Relaxed structures: CaV2As2

Biaxial strain was applied to CaV2As2 in the (0001) plane. Positive strain is tensile. Indices refer to the conventional cell of the ordered crystal (P-3m1). The atoms and the rest of the lattice relaxed, so that the only stress is the imposed one.

CaV2As2 (P-3m1), -0.75% biaxial strain in the (0001) plane, relaxed in PBE (VASP):
{"group": "P-3m1", "cell": {"a": 3.915, "c": 7.343}, "sites": [["As", "2d", "1/3", "2/3", 0.2598], ["Ca", "1a", 0, 0, 0], ["V", "2d", "1/3", "2/3", 0.6006]]}

CaV2As2 (P-3m1), +0.75% biaxial strain in the (0001) plane, relaxed in PBE (VASP):
{"group": "P-3m1", "cell": {"a": 3.974, "c": 7.273}, "sites": [["As", "2d", "1/3", "2/3", 0.2602], ["Ca", "1a", 0, 0, 0], ["V", "2d", "1/3", "2/3", 0.6027]]}

CaV2As2 (P-3m1), +1.5% biaxial strain in the (0001) plane, relaxed in PBE (VASP):
{"group": "P-3m1", "cell": {"a": 4.003, "c": 7.24}, "sites": [["As", "2d", "1/3", "2/3", 0.2604], ["Ca", "1a", 0, 0, 0], ["V", "2d", "1/3", "2/3", 0.6037]]}

CaV2As2 (P-3m1), +1.5% biaxial strain in the (0001) plane, other dimensions held, relaxed in PBE (VASP):
{"group": "P-3m1", "cell": {"a": 4.003, "c": 7.307}, "sites": [["As", "2d", "1/3", "2/3", 0.2616], ["Ca", "1a", 0, 0, 0], ["V", "2d", "1/3", "2/3", 0.6027]]}
